Relaxed structures: CaF2

Films of CaF2 with (010) faces were cut to different thicknesses. Each has the bulk's composition, and bare surfaces. The in-plane lattice was held at the bulk's, and all atoms relaxed.

CaF2 (Pnma), relaxed in PBE (GPAW):
{"group": "Pnma", "cell": {"a": 6.012, "b": 3.645, "c": 7.081}, "sites": [["Ca", "4c", 0.2482, 0.75, 0.3952], ["F", "4c", 0.0144, 0.75, 0.6601], ["F", "4c", 0.1411, 0.75, 0.0782]]}

The (010) surface of CaF2 (Pnma), 3.6 Å film, relaxed in PBE (GPAW):
12
Lattice="7.0817 0 0 0 6.0116 0 0 0 14.8218" pbc="T T F"
F 0.885 0.511 6.396
F 4.426 0.511 6.396
F 2.656 3.517 6.396
F 6.196 3.517 6.396
Ca 2.656 1.503 7.411
Ca 6.196 1.503 7.411
Ca 0.885 4.509 7.411
Ca 4.426 4.509 7.411
F 0.885 2.495 8.426
F 4.426 2.495 8.426
F 2.656 5.501 8.426
F 6.196 5.501 8.426

The (010) surface of CaF2 (Pnma), 5.5 Å film, relaxed in PBE (GPAW):
18
Lattice="7.0817 0 0 0 6.0116 0 0 0 16.6436" pbc="T T F"
F 1.081 0.443 5.741
F 2.459 3.449 5.741
Ca 2.784 1.482 6.571
Ca 0.757 4.488 6.571
F 4.72 0.403 6.82
F 5.903 3.409 6.82
Ca 6.041 1.67 8.322
F 3.797 2.534 8.322
F 1.12 2.58 8.322
Ca 4.581 4.676 8.322
F 6.825 5.54 8.322
F 2.421 5.586 8.322
F 4.72 0.403 9.824
F 5.903 3.409 9.824
Ca 2.784 1.482 10.073
Ca 0.757 4.488 10.073
F 1.081 0.443 10.903
F 2.459 3.449 10.903

The (010) surface of CaF2 (Pnma), 7.3 Å film, relaxed in PBE (GPAW):
24
Lattice="7.0817 0 0 0 6.0116 0 0 0 18.4654" pbc="T T F"
F 0.724 0.522 6.126
F 2.817 3.527 6.126
F 4.674 0.185 6.614
F 5.949 3.191 6.614
Ca 2.747 1.362 6.764
Ca 0.794 4.367 6.764
Ca 6.311 1.316 7.883
Ca 4.311 4.322 7.883
F 1.188 2.548 8.076
F 2.352 5.554 8.076
F 4.101 2.112 8.418
F 6.521 5.118 8.418
F 0.56 0.893 10.047
F 2.981 3.899 10.047
F 4.729 0.457 10.39
F 5.893 3.463 10.39
Ca 2.771 1.69 10.582
Ca 0.77 4.696 10.582
Ca 6.287 1.644 11.702
Ca 4.335 4.65 11.702
F 1.133 2.821 11.851
F 2.408 5.827 11.851
F 4.265 2.484 12.34
F 6.357 5.49 12.34
